Relaxed structures: In3P2Sb

In In3P2Sb, one Sb atom in 4 was replaced by Si, S or Sn. All runs used one cell of 24 atoms, in which the atoms and the lattice relaxed.

Si substituting for Sb in In3P2Sb (P3m1), 1 in 4, spin-polarized, relaxed in PBEsol (VASP):
{"group": "P3m1", "cell": {"a": 8.493, "c": 10.614}, "sites": [["In", "1a", 0, 0, 0.6682], ["In", "1b", "1/3", "2/3", 0.3119], ["In", "1c", "2/3", "1/3", 0.0037], ["In", "3d", 0.0011, 0.5006, 0.6868], ["In", "3d", 0.1659, 0.3318, 0.9974], ["In", "3d", 0.3077, 0.1538, 0.3139], ["P", "1b", "1/3", "2/3", 0.0729], ["P", "1c", "2/3", "1/3", 0.7624], ["P", "3d", 0.1647, 0.3295, 0.7573], ["P", "3d", 0.3318, 0.1659, 0.076], ["Sb", "3d", 0.5036, 0.0071, 0.4211], ["Si", "1a", 0, 0, 0.4235]]}

S substituting for Sb in In3P2Sb (P3m1), 1 in 4, relaxed in PBEsol (VASP):
{"group": "P3m1", "cell": {"a": 8.579, "c": 10.494}, "sites": [["In", "1a", 0, 0, 0.676], ["In", "1b", "1/3", "2/3", 0.3017], ["In", "1c", "2/3", "1/3", 0.0107], ["In", "3d", 0.1646, 0.3291, 0.9971], ["In", "3d", 0.3258, 0.1629, 0.3185], ["In", "3d", 0.5008, 0.0015, 0.6896], ["P", "1b", "1/3", "2/3", 0.0613], ["P", "1c", "2/3", "1/3", 0.765], ["P", "3d", 0.165, 0.33, 0.7527], ["P", "3d", 0.3288, 0.1644, 0.0768], ["S", "1a", 0, 0, 0.4154], ["Sb", "3d", 0.0063, 0.5031, 0.422]]}

Sn substituting for Sb in In3P2Sb (P3m1), 1 in 4, spin-polarized, relaxed in PBEsol (VASP):
{"group": "P3m1", "cell": {"a": 8.54, "c": 10.721}, "sites": [["In", "1a", 0, 0, 0.687], ["In", "1b", "1/3", "2/3", 0.3156], ["In", "1c", "2/3", "1/3", 0.9965], ["In", "3d", 0.0008, 0.5004, 0.6858], ["In", "3d", 0.1679, 0.3358, 0.9995], ["In", "3d", 0.3256, 0.1628, 0.3065], ["P", "1b", "1/3", "2/3", 0.0785], ["P", "1c", "2/3", "1/3", 0.7581], ["P", "3d", 0.1671, 0.3342, 0.7612], ["P", "3d", 0.3342, 0.1671, 0.071], ["Sb", "3d", 0.5025, 0.005, 0.4213], ["Sn", "1a", 0, 0, 0.4286]]}
